Relaxed structures: K2ScInO4

Biaxial strain was applied to K2ScInO4 in the (0001) plane. Positive strain is tensile. The atoms and the rest of the lattice relaxed, so that the only stress is the imposed one.

K2ScInO4 (P-6m2), relaxed in HSE06 (VASP):
{"group": "P-6m2", "cell": {"a": 3.264, "c": 24.539}, "sites": [["In", "2g", 0, 0, 0.3742], ["K", "1c", "1/3", "2/3", 0], ["K", "1d", "1/3", "2/3", 0.5], ["K", "2i", "2/3", "1/3", 0.2484], ["O", "2h", "1/3", "2/3", 0.1679], ["O", "2h", "1/3", "2/3", 0.3275], ["O", "2i", "2/3", "1/3", 0.0805], ["O", "2i", "2/3", "1/3", 0.421], ["Sc", "2g", 0, 0, 0.1242]]}

K2ScInO4 (P-6m2), relaxed in PBEsol (VASP):
{"group": "P-6m2", "cell": {"a": 3.255, "c": 24.335}, "sites": [["In", "2g", 0, 0, 0.3739], ["K", "1c", "1/3", "2/3", 0], ["K", "1d", "1/3", "2/3", 0.5], ["K", "2i", "2/3", "1/3", 0.2478], ["O", "2h", "1/3", "2/3", 0.1678], ["O", "2h", "1/3", "2/3", 0.326], ["O", "2i", "2/3", "1/3", 0.0799], ["O", "2i", "2/3", "1/3", 0.4217], ["Sc", "2g", 0, 0, 0.1239]]}

K2ScInO4 (P-6m2), relaxed in r2SCAN (VASP):
{"group": "P-6m2", "cell": {"a": 3.265, "c": 24.501}, "sites": [["In", "2g", 0, 0, 0.3741], ["K", "1c", "1/3", "2/3", 0], ["K", "1d", "1/3", "2/3", 0.5], ["K", "2i", "2/3", "1/3", 0.2483], ["O", "2h", "1/3", "2/3", 0.1681], ["O", "2h", "1/3", "2/3", 0.3269], ["O", "2i", "2/3", "1/3", 0.0801], ["O", "2i", "2/3", "1/3", 0.4214], ["Sc", "2g", 0, 0, 0.1241]]}

K2ScInO4 (P-6m2), -1% biaxial strain in the (0001) plane, relaxed in HSE06 (VASP):
{"group": "P-6m2", "cell": {"a": 3.231, "c": 24.646}, "sites": [["In", "2g", 0, 0, 0.3741], ["K", "1c", "1/3", "2/3", 0], ["K", "1d", "1/3", "2/3", 0.5], ["K", "2i", "2/3", "1/3", 0.2482], ["O", "2h", "1/3", "2/3", 0.168], ["O", "2h", "1/3", "2/3", 0.3271], ["O", "2i", "2/3", "1/3", 0.0802], ["O", "2i", "2/3", "1/3", 0.4212], ["Sc", "2g", 0, 0, 0.1241]]}

K2ScInO4 (P-6m2), -1% biaxial strain in the (0001) plane, relaxed in PBEsol (VASP):
{"group": "P-6m2", "cell": {"a": 3.222, "c": 24.452}, "sites": [["In", "2g", 0, 0, 0.3738], ["K", "1c", "1/3", "2/3", 0], ["K", "1d", "1/3", "2/3", 0.5], ["K", "2i", "2/3", "1/3", 0.2476], ["O", "2h", "1/3", "2/3", 0.1679], ["O", "2h", "1/3", "2/3", 0.3256], ["O", "2i", "2/3", "1/3", 0.0796], ["O", "2i", "2/3", "1/3", 0.4219], ["Sc", "2g", 0, 0, 0.1238]]}

K2ScInO4 (P-6m2), -1% biaxial strain in the (0001) plane, relaxed in r2SCAN (VASP):
{"group": "P-6m2", "cell": {"a": 3.232, "c": 24.616}, "sites": [["In", "2g", 0, 0, 0.374], ["K", "1c", "1/3", "2/3", 0], ["K", "1d", "1/3", "2/3", 0.5], ["K", "2i", "2/3", "1/3", 0.2481], ["O", "2h", "1/3", "2/3", 0.1682], ["O", "2h", "1/3", "2/3", 0.3265], ["O", "2i", "2/3", "1/3", 0.0799], ["O", "2i", "2/3", "1/3", 0.4216], ["Sc", "2g", 0, 0, 0.124]]}

K2ScInO4 (P-6m2), +1% biaxial strain in the (0001) plane, relaxed in HSE06 (VASP):
{"group": "P-6m2", "cell": {"a": 3.296, "c": 24.432}, "sites": [["In", "2g", 0, 0, 0.3743], ["K", "1c", "1/3", "2/3", 0], ["K", "1d", "1/3", "2/3", 0.5], ["K", "2i", "2/3", "1/3", 0.2486], ["O", "2h", "1/3", "2/3", 0.1678], ["O", "2h", "1/3", "2/3", 0.3279], ["O", "2i", "2/3", "1/3", 0.0808], ["O", "2i", "2/3", "1/3", 0.4208], ["Sc", "2g", 0, 0, 0.1243]]}

K2ScInO4 (P-6m2), +1% biaxial strain in the (0001) plane, relaxed in PBEsol (VASP):
{"group": "P-6m2", "cell": {"a": 3.287, "c": 24.22}, "sites": [["In", "2g", 0, 0, 0.374], ["K", "1c", "1/3", "2/3", 0], ["K", "1d", "1/3", "2/3", 0.5], ["K", "2i", "2/3", "1/3", 0.248], ["O", "2h", "1/3", "2/3", 0.1677], ["O", "2h", "1/3", "2/3", 0.3264], ["O", "2i", "2/3", "1/3", 0.0802], ["O", "2i", "2/3", "1/3", 0.4215], ["Sc", "2g", 0, 0, 0.124]]}

K2ScInO4 (P-6m2), +1% biaxial strain in the (0001) plane, relaxed in r2SCAN (VASP):
{"group": "P-6m2", "cell": {"a": 3.297, "c": 24.387}, "sites": [["In", "2g", 0, 0, 0.3742], ["K", "1c", "1/3", "2/3", 0], ["K", "1d", "1/3", "2/3", 0.5], ["K", "2i", "2/3", "1/3", 0.2485], ["O", "2h", "1/3", "2/3", 0.168], ["O", "2h", "1/3", "2/3", 0.3273], ["O", "2i", "2/3", "1/3", 0.0804], ["O", "2i", "2/3", "1/3", 0.4212], ["Sc", "2g", 0, 0, 0.1242]]}

K2ScInO4 (P-6m2), +2% biaxial strain in the (0001) plane, relaxed in HSE06 (VASP):
{"group": "P-6m2", "cell": {"a": 3.329, "c": 24.328}, "sites": [["In", "2g", 0, 0, 0.3744], ["K", "1c", "1/3", "2/3", 0], ["K", "1d", "1/3", "2/3", 0.5], ["K", "2i", "2/3", "1/3", 0.2487], ["O", "2h", "1/3", "2/3", 0.1677], ["O", "2h", "1/3", "2/3", 0.3282], ["O", "2i", "2/3", "1/3", 0.0811], ["O", "2i", "2/3", "1/3", 0.4206], ["Sc", "2g", 0, 0, 0.1244]]}

K2ScInO4 (P-6m2), +2% biaxial strain in the (0001) plane, relaxed in PBEsol (VASP):
{"group": "P-6m2", "cell": {"a": 3.32, "c": 24.106}, "sites": [["In", "2g", 0, 0, 0.3741], ["K", "1c", "1/3", "2/3", 0], ["K", "1d", "1/3", "2/3", 0.5], ["K", "2i", "2/3", "1/3", 0.2482], ["O", "2h", "1/3", "2/3", 0.1676], ["O", "2h", "1/3", "2/3", 0.3268], ["O", "2i", "2/3", "1/3", 0.0805], ["O", "2i", "2/3", "1/3", 0.4213], ["Sc", "2g", 0, 0, 0.1241]]}

K2ScInO4 (P-6m2), +2% biaxial strain in the (0001) plane, relaxed in r2SCAN (VASP):
{"group": "P-6m2", "cell": {"a": 3.33, "c": 24.275}, "sites": [["In", "2g", 0, 0, 0.3743], ["K", "1c", "1/3", "2/3", 0], ["K", "1d", "1/3", "2/3", 0.5], ["K", "2i", "2/3", "1/3", 0.2487], ["O", "2h", "1/3", "2/3", 0.168], ["O", "2h", "1/3", "2/3", 0.3276], ["O", "2i", "2/3", "1/3", 0.0807], ["O", "2i", "2/3", "1/3", 0.421], ["Sc", "2g", 0, 0, 0.1243]]}

K2ScInO4 (P-6m2), +2% biaxial strain in the (0001) plane, other dimensions held, relaxed in HSE06 (VASP):
{"group": "P-6m2", "cell": {"a": 3.329, "c": 24.539}, "sites": [["In", "2g", 0, 0, 0.3744], ["K", "1c", "1/3", "2/3", 0], ["K", "1d", "1/3", "2/3", 0.5], ["K", "2i", "2/3", "1/3", 0.2487], ["O", "2h", "1/3", "2/3", 0.1675], ["O", "2h", "1/3", "2/3", 0.3284], ["O", "2i", "2/3", "1/3", 0.0813], ["O", "2i", "2/3", "1/3", 0.4204], ["Sc", "2g", 0, 0, 0.1244]]}

K2ScInO4 (P-6m2), +2% biaxial strain in the (0001) plane, other dimensions held, relaxed in PBEsol (VASP):
{"group": "P-6m2", "cell": {"a": 3.32, "c": 24.335}, "sites": [["In", "2g", 0, 0, 0.3741], ["K", "1c", "1/3", "2/3", 0], ["K", "1d", "1/3", "2/3", 0.5], ["K", "2i", "2/3", "1/3", 0.2481], ["O", "2h", "1/3", "2/3", 0.1674], ["O", "2h", "1/3", "2/3", 0.327], ["O", "2i", "2/3", "1/3", 0.0807], ["O", "2i", "2/3", "1/3", 0.4211], ["Sc", "2g", 0, 0, 0.1241]]}

K2ScInO4 (P-6m2), +2% biaxial strain in the (0001) plane, other dimensions held, relaxed in r2SCAN (VASP):
{"group": "P-6m2", "cell": {"a": 3.33, "c": 24.502}, "sites": [["In", "2g", 0, 0, 0.3743], ["K", "1c", "1/3", "2/3", 0], ["K", "1d", "1/3", "2/3", 0.5], ["K", "2i", "2/3", "1/3", 0.2486], ["O", "2h", "1/3", "2/3", 0.1677], ["O", "2h", "1/3", "2/3", 0.3278], ["O", "2i", "2/3", "1/3", 0.0809], ["O", "2i", "2/3", "1/3", 0.4208], ["Sc", "2g", 0, 0, 0.1243]]}
